Relaxed structures: SrPd2As2

Biaxial strain was applied to SrPd2As2 in the (001) plane. Positive strain is tensile. Indices refer to the conventional cell of the ordered crystal (I4/mmm). The atoms and the rest of the lattice relaxed, so that the only stress is the imposed one.

SrPd2As2 (I4/mmm), +1% biaxial strain in the (001) plane, relaxed in r2SCAN (VASP):
{"group": "I4/mmm", "cell": {"a": 4.439, "c": 10.214}, "sites": [["As", "4e", 0, 0, 0.3749], ["Pd", "4d", 0, 0.5, 0.25], ["Sr", "2a", 0, 0, 0]]}

SrPd2As2 (I4/mmm), +1% biaxial strain in the (001) plane, relaxed in PBEsol (GPAW):
{"group": "I4/mmm", "cell": {"a": 4.41, "c": 10.114}, "sites": [["As", "4e", 0, 0, 0.3742], ["Pd", "4d", 0, 0.5, 0.25], ["Sr", "2a", 0, 0, 0]]}

SrPd2As2 (I4/mmm), +2% biaxial strain in the (001) plane, relaxed in r2SCAN (VASP):
{"group": "I4/mmm", "cell": {"a": 4.483, "c": 10.115}, "sites": [["As", "4e", 0, 0, 0.3737], ["Pd", "4d", 0, 0.5, 0.25], ["Sr", "2a", 0, 0, 0]]}

SrPd2As2 (I4/mmm), +2% biaxial strain in the (001) plane, relaxed in PBEsol (GPAW):
{"group": "I4/mmm", "cell": {"a": 4.454, "c": 10.016}, "sites": [["As", "4e", 0, 0, 0.3729], ["Pd", "4d", 0, 0.5, 0.25], ["Sr", "2a", 0, 0, 0]]}

SrPd2As2 (I4/mmm), +3% biaxial strain in the (001) plane, relaxed in r2SCAN (VASP):
{"group": "I4/mmm", "cell": {"a": 4.527, "c": 10.016}, "sites": [["As", "4e", 0, 0, 0.3726], ["Pd", "4d", 0, 0.5, 0.25], ["Sr", "2a", 0, 0, 0]]}

SrPd2As2 (I4/mmm), +3% biaxial strain in the (001) plane, relaxed in PBEsol (GPAW):
{"group": "I4/mmm", "cell": {"a": 4.497, "c": 9.918}, "sites": [["As", "4e", 0, 0, 0.3716], ["Pd", "4d", 0, 0.5, 0.25], ["Sr", "2a", 0, 0, 0]]}

SrPd2As2 (I4/mmm), +3% biaxial strain in the (001) plane, other dimensions held, relaxed in r2SCAN (VASP) (doubtful):
{"group": "I4/mmm", "cell": {"a": 4.527, "c": 10.318}, "sites": [["As", "4e", 0, 0, 0.3719], ["Pd", "4d", 0, 0.5, 0.25], ["Sr", "2a", 0, 0, 0]]}

SrPd2As2 (I4/mmm), +3% biaxial strain in the (001) plane, other dimensions held, relaxed in PBEsol (GPAW):
{"group": "I4/mmm", "cell": {"a": 4.497, "c": 10.22}, "sites": [["As", "4e", 0, 0, 0.3711], ["Pd", "4d", 0, 0.5, 0.25], ["Sr", "2a", 0, 0, 0]]}
